RbCdYF6 (P312)

RbCdYF6 was derived from RbHgBiF6 (P312) by replacing Hg by Cd, then replacing Bi by Y.

Method
We optimised the atoms and lattice with plane-wave r2SCAN in our DFT code, keeping the symmetry. We then ran the hybrid HSE06 (our DFT code) on the result. For comparison we relaxed it with PBEsol (our DFT code) and the machine-learned potential SevenNet-0.

Computing times, on virtual CPUs of a shared Intel Xeon server
Method | k-points | One run
r2SCAN (our DFT code) | 5×5×4 | 71 s on 1 CPU
PBEsol (our DFT code) | 5×5×4 | 80 s on 1 CPU
r2SCAN+D3(BJ)-ATM (our DFT code) | 5×5×4 | 73 s on 1 CPU
TM (VASP) | 5×5×4 | not given
r2SCANh (VASP) | 3×3×2 | not given
HSE06 (our DFT code) | 3×3×2 | 2 min on 1 CPU
HSE06+BSE (VASP) | 4×4×4 | not given
SevenNet-0 | n/a | under 1 s on 1 CPU
One run is the wall time to compute the 9-atom cell from scratch, at fixed geometry with those k-points, plus any analysis of its bands, orbitals and charges, which differs between methods. The time of a method with +BSE in its name includes its semilocal bands and screening, but not the run whose gap it borrows.

Properties
Property | r2SCAN | HSE06 | PBEsol | SevenNet-0
Band gap (eV) | 5.88 | 7.24 | 5.14 | n/a
Formation energy (eV/atom) | −3.413 | n/a | −3.144 | −3.139
Volume per atom (Å³) | 19.96 | n/a | 19.91 | 21.26
Mean static permittivity | 5.6 | n/a | 6.0 | n/a
Bulk modulus (GPa) | n/a | n/a | 25 | 23
Harmonic-mean electron mass (m_e) | 0.647 | n/a | 0.654 | n/a
Long-wavelength refractive index | 1.40 | n/a | 1.44 | n/a
Shear modulus (GPa) | n/a | n/a | 10 | 10

In r2SCAN the gap is nearly direct; the valence edge is mainly F p. Excitons were added by the Bethe-Salpeter equation (HSE06+BSE, in VASP), on PBEsol bands moved rigidly to the gap of HSE06. In tests, such excitons' binding energies lay up to 35% above those of published calculations. The ions are held still. In a polar crystal their screening weakens the real binding, at times severalfold if it is well under 1 eV. The equation's k-mesh and limited bands can put its refractive index 5% off, or 10% near the absorption edge. HSE06's gap is often 1 to 3 eV too narrow in a wide-gap crystal, and about 1 eV in a thin film, which puts the excitons too low by as much, and an index up to 15% too high. In HSE06+BSE, the lowest direct exciton's binding energy is 2.11 eV, the lowest bright exciton's energy is 5.14 eV and the mean refractive index at 589 nm is 1.49. The binding energy counts from the smallest direct gap, and that exciton is bright.

Stability
At 0 K, r2SCAN finds no imaginary vibration at the zone centre.

Structure
The crystal is trigonal (P312). Its primitive cell in extended XYZ format, in Å:
9
Lattice="6.0116 0 0 -3.0058 5.2062 0 0 0 5.74" pbc="T T T"
F -1.104 1.989 4.029
F 1.835 3.255 4.029
F -0.731 5.168 4.029
F 0.731 5.168 1.711
F 1.104 1.989 1.711
F -1.835 3.255 1.711
Rb 0 0 0
Cd 3.006 1.735 2.87
Y 0 3.471 2.87

Rb has 6 F at 2.85 Å; Y has 6 F at 2.18 Å; Cd has 6 F at 2.24 Å.